Magnetic moments of TmFe6Ge4Si2 (Cmcm)

The starting structure is that of YFe6Ge6 (Cmcm), with Y replaced by Tm, and the Ge on one of its sites replaced by Si.

Method
VASP relaxed the atoms and the lattice in PBE, with PBE PAW potentials (Si, Fe_pv, Ge_d, Tm_3), a 520 eV cutoff, Gaussian smearing of 0.1 eV and 4×4×5 k-points along the computed cell's own vectors. The spins are collinear and spin–orbit coupling is left out, so no moment has an orbital part. An atom's moment is the part within a sphere round it, so the atoms' moments needn't add up to the cell's. In a test, such moments on V to Ni lay typically 0.2 to 0.4 μB from measured ordered moments. In a test, a search of spin orders like the one below ended with antiparallel spins for three in four known antiferromagnets, and with parallel ones for seven in eight ferromagnets.

Computing times, on virtual CPUs of a shared Intel Xeon server
Method | k-points | Work | Runs | Total CPU time
PBE (VASP) | 4×4×5 | 1 cell of 26 atoms, relaxed | 5 | 19 h
A total includes any relaxation, mostly from another method's geometry, and further runs for band edges, spin states, other properties or references, whose cells and meshes can differ.

The 4f electrons of Tm are frozen in the core, as in Tm³⁺, so no computed moment includes theirs. By Hund's rules the free ion has 7 μB, from spin and orbit together, and a crystal's field can lower that. The PBE formation energy is against the pure elements, each relaxed by the same method, and has no fitted corrections. In a test on known compounds, such values lay typically 0.05 eV per atom from measured enthalpies, and over 0.18 in one case of ten. It doesn't show whether the crystal is stable against other compounds.

Structure
The crystal is orthorhombic, Cmcm (No. 63), with a = 8.100 Å, b = 17.283 Å, c = 5.001 Å. These and the sites are of the conventional cell, and the computed one has 26 atoms.

Element | Site | Position | Spin moment in PBE, without the 4f electrons of Tm (μB)
Si | 8g | 0.1520, 0.3758, 1/4 | −0.05
Fe | 8d | 1/4, 1/4, 0 | 1.58
Fe | 8e | 0.2508, 0, 0 | 1.57
Fe | 8g | 0.2507, 0.1251, 1/4 | 1.59
Ge | 4c | 0, 0.0419, 1/4 | −0.06
Ge | 4c | 0, 0.5404, 1/4 | −0.06
Ge | 4c | 0, 0.2126, 1/4 | −0.06
Ge | 4c | 0, 0.7038, 1/4 | −0.06
Tm | 4c | 0, 0.1277, 3/4 | −0.12

Results
Net spin moment of the 26-atom cell, without the 4f electrons of Tm: PBE gives 17.72 μB
Formation energy: PBE gives −0.307 eV/atom
Volume: PBE gives 13.46 Å³ per atom

In PBE the state given has parallel spins, and no gap or one of under 0.1 eV. Its spins started with sizes of 3 μB on Fe. The crystal was first relaxed from a start with parallel spins, and two other patterns of signs were then tried at that geometry. The first state is the one given. The nearest other had antiparallel spins that don't cancel, with a net moment of 14.04 μB for this cell, and lay 21 meV per atom of Fe above it. An order that wasn't tried may lie lower. The relaxation kept the symmetry of the atoms and their starting spins. Any distortions of under 0.02 Å were then averaged out.